Relaxed structures: FePt

One point defect at a time was put into strained FePt: Fe-on-Pt antisite; B interstitial. The perfect cell has 32 atoms. Its lattice was held, and the atoms relaxed.

A neutral Fe-on-Pt antisite in FePt (P4/mmm), under +1.6% of biaxial strain in the (001) plane, 32-atom cell, spin-polarized, relaxed in PBE (VASP):
{"group": "I4/mmm", "cell": {"a": 7.827, "c": 14.835}, "sites": [["Fe", "2b", 0, 0, 0.5], ["Fe", "16n", 0, 0.2474, 0.3756], ["Fe", "16n", 0, 0.2491, 0.1246], ["Pt", "2a", 0, 0, 0], ["Pt", "4c", 0, 0.5, 0], ["Pt", "4d", 0, 0.5, 0.25], ["Pt", "4e", 0, 0, 0.2506], ["Pt", "8f", 0.25, 0.25, 0.25], ["Pt", "8h", 0.2466, 0.2466, 0.5]]}

A neutral B interstitial in FePt (P4/mmm), under +1.6% of biaxial strain in the (001) plane, 32-atom cell, spin-polarized, relaxed in PBE (VASP):
{"group": "I4/mmm", "cell": {"a": 7.827, "c": 14.835}, "sites": [["B", "2a", 0, 0, 0], ["Fe", "4e", 0, 0, 0.1344], ["Fe", "4e", 0, 0, 0.3745], ["Fe", "8g", 0, 0.5, 0.1271], ["Fe", "16m", 0.2478, 0.2478, 0.3737], ["Pt", "8i", 0, 0.262, 0], ["Pt", "8j", 0, 0.2483, 0.5], ["Pt", "16n", 0, 0.2509, 0.2503]]}
